Relaxed structures: VO2

Films of VO2 with (001) faces were cut to different thicknesses. Each has the bulk's composition, and bare surfaces. The in-plane lattice was held at the bulk's, and all atoms relaxed.

The (001) surface of VO2 (P42/mnm), 7.1 Å film, spin-polarized, relaxed in PBE (VASP):
15
Lattice="4.5881 0 0 0 4.5881 0 0 0 18.6802" pbc="T T F"
O 3.558 1.03 6.506
O 1.03 3.558 6.506
V 2.294 2.294 6.838
V 0 0 7.743
O 1.329 1.329 7.966
O 3.259 3.259 7.966
O 3.681 0.908 9.34
V 2.294 2.294 9.34
O 0.908 3.681 9.34
O 1.329 1.329 10.714
O 3.259 3.259 10.714
V 0 0 10.937
V 2.294 2.294 11.843
O 3.558 1.03 12.174
O 1.03 3.558 12.174
